Relaxed structures: Sc3Ag3InSe8

One point defect at a time was put into Sc3Ag3InSe8: In-on-Sc antisite; Sc interstitial. The perfect cell has 30 atoms. Its lattice was held, and the atoms relaxed.

Sc3Ag3InSe8 (R-3m), relaxed in r2SCAN:
{"group": "R-3m", "cell": {"a": 7.821, "c": 19.587}, "sites": [["Ag", "9d", 0, 0.5, 0.5], ["In", "3a", 0, 0, 0], ["Sc", "9e", 0, 0.5, 0], ["Se", "6c", 0, 0, 0.2576], ["Se", "18h", 0.0027, 0.5013, 0.2539]]}

Sc3Ag3InSe8 (R-3m), relaxed in PBEsol:
{"group": "R-3m", "cell": {"a": 7.73, "c": 19.196}, "sites": [["Ag", "9d", 0, 0.5, 0.5], ["In", "3a", 0, 0, 0], ["Sc", "9e", 0, 0.5, 0], ["Se", "6c", 0, 0, 0.2559], ["Se", "18h", 0.0044, 0.5022, 0.252]]}

Sc3Ag3InSe8 (R-3m), relaxed in r2SCAN+D3(BJ)-ATM:
{"group": "R-3m", "cell": {"a": 7.786, "c": 19.437}, "sites": [["Ag", "9d", 0, 0.5, 0.5], ["In", "3a", 0, 0, 0], ["Sc", "9e", 0, 0.5, 0], ["Se", "6c", 0, 0, 0.2572], ["Se", "18h", 0.0035, 0.5018, 0.2534]]}

A neutral In-on-Sc antisite in Sc3Ag3InSe8 (R-3m), 30-atom cell, relaxed in r2SCAN:
{"group": "C2/m", "cell": {"a": 13.546, "b": 7.821, "c": 13.817, "beta": 109.07}, "sites": [["Ag", "4i", 0.25, 0.5, 0.7515], ["Ag", "8j", 0.0013, 0.2522, 0.2495], ["In", "2a", 0, 0, 0], ["In", "2c", 0, 0, 0.5], ["In", "2d", 0, 0.5, 0.5], ["Sc", "2b", 0, 0.5, 0], ["Sc", "4e", 0.25, 0.25, 0], ["Sc", "4f", 0.25, 0.25, 0.5], ["Se", "4i", 0.1283, 0, 0.8811], ["Se", "4i", 0.1288, 0.5, 0.886], ["Se", "4i", 0.1309, 0, 0.3824], ["Se", "4i", 0.1312, 0.5, 0.3809], ["Se", "8j", 0.1235, 0.2525, 0.6209], ["Se", "8j", 0.1237, 0.2527, 0.1189]]}

A neutral In-on-Sc antisite in Sc3Ag3InSe8 (R-3m), 30-atom cell, relaxed in PBEsol:
{"group": "C2/m", "cell": {"a": 13.388, "b": 7.73, "c": 13.553, "beta": 109.22}, "sites": [["Ag", "4i", 0.2499, 0.5, 0.753], ["Ag", "8j", 0.0017, 0.2526, 0.2495], ["In", "2a", 0, 0, 0], ["In", "2c", 0, 0, 0.5], ["In", "2d", 0, 0.5, 0.5], ["Sc", "2b", 0, 0.5, 0], ["Sc", "4e", 0.25, 0.25, 0], ["Sc", "4f", 0.25, 0.25, 0.5], ["Se", "4i", 0.1278, 0.5, 0.8834], ["Se", "4i", 0.128, 0, 0.878], ["Se", "4i", 0.131, 0, 0.3787], ["Se", "4i", 0.1319, 0.5, 0.3779], ["Se", "8j", 0.1249, 0.2528, 0.6244], ["Se", "8j", 0.1251, 0.2544, 0.1216]]}

A neutral In-on-Sc antisite in Sc3Ag3InSe8 (R-3m), 30-atom cell, relaxed in r2SCAN+D3(BJ)-ATM:
{"group": "C2/m", "cell": {"a": 13.486, "b": 7.786, "c": 13.715, "beta": 109.13}, "sites": [["Ag", "4i", 0.2499, 0.5, 0.7517], ["Ag", "8j", 0.0013, 0.2522, 0.2495], ["In", "2a", 0, 0, 0], ["In", "2c", 0, 0, 0.5], ["In", "2d", 0, 0.5, 0.5], ["Sc", "2b", 0, 0.5, 0], ["Sc", "4e", 0.25, 0.25, 0], ["Sc", "4f", 0.25, 0.25, 0.5], ["Se", "4i", 0.1284, 0, 0.8801], ["Se", "4i", 0.1286, 0.5, 0.8854], ["Se", "4i", 0.1306, 0, 0.3817], ["Se", "4i", 0.1312, 0.5, 0.3801], ["Se", "8j", 0.124, 0.2518, 0.6218], ["Se", "8j", 0.1242, 0.2533, 0.1197]]}

A neutral Sc interstitial in Sc3Ag3InSe8 (R-3m), 30-atom cell, relaxed in r2SCAN:
{"group": "R-3m", "cell": {"a": 7.821, "c": 39.175}, "sites": [["Ag", "9d", 0, 0.5, 0.5], ["Ag", "9e", 0, 0.5, 0], ["In", "6c", 0, 0, 0.2533], ["Sc", "3b", 0, 0, 0.5], ["Sc", "18h", 0.0035, 0.5017, 0.7491], ["Se", "6c", 0, 0, 0.1223], ["Se", "6c", 0, 0, 0.3783], ["Se", "18h", 0.0071, 0.5035, 0.6223], ["Se", "18h", 0.0145, 0.5072, 0.124]]}

A neutral Sc interstitial in Sc3Ag3InSe8 (R-3m), 30-atom cell, relaxed in PBEsol:
{"group": "R-3m", "cell": {"a": 7.73, "c": 38.393}, "sites": [["Ag", "9d", 0, 0.5, 0.5], ["Ag", "9e", 0, 0.5, 0], ["In", "6c", 0, 0, 0.2542], ["Sc", "3b", 0, 0, 0.5], ["Sc", "18h", 0.0034, 0.5017, 0.749], ["Se", "6c", 0, 0, 0.1232], ["Se", "6c", 0, 0, 0.3775], ["Se", "18h", 0.0103, 0.5051, 0.6237], ["Se", "18h", 0.0116, 0.5058, 0.1242]]}

A neutral Sc interstitial in Sc3Ag3InSe8 (R-3m), 30-atom cell, relaxed in r2SCAN+D3(BJ)-ATM:
{"group": "R-3m", "cell": {"a": 7.786, "c": 38.874}, "sites": [["Ag", "9d", 0, 0.5, 0.5], ["Ag", "9e", 0, 0.5, 0], ["In", "6c", 0, 0, 0.2536], ["Sc", "3b", 0, 0, 0.5], ["Sc", "18h", 0.0036, 0.5018, 0.749], ["Se", "6c", 0, 0, 0.1225], ["Se", "6c", 0, 0, 0.3781], ["Se", "18h", 0.0081, 0.504, 0.6227], ["Se", "18h", 0.0136, 0.5068, 0.124]]}
